Relaxed structures: AgP2

In AgP2, every P atom was replaced by Sb or Bi. Each began in the structure of AgP2, and the atoms and the lattice relaxed within its symmetry.

AgP2 (P21/c), relaxed in PBEsol:
{"group": "P2_1/c", "cell": {"a": 6.141, "b": 5.02, "c": 7.759, "beta": 113.6}, "sites": [["Ag", "4e", 0.141, 0.5462, 0.4001], ["P", "4e", 0.2715, 0.2325, 0.6975], ["P", "4e", 0.4086, 0.5978, 0.082]]}

AgSb2 (P21/c), relaxed in PBEsol:
{"group": "P2_1/c", "cell": {"a": 6.85, "b": 5.913, "c": 9.203, "beta": 112.41}, "sites": [["Ag", "4e", 0.1478, 0.0012, 0.9304], ["Sb", "4e", 0.2154, 0.216, 0.6938], ["Sb", "4e", 0.3972, 0.6385, 0.0746]]}
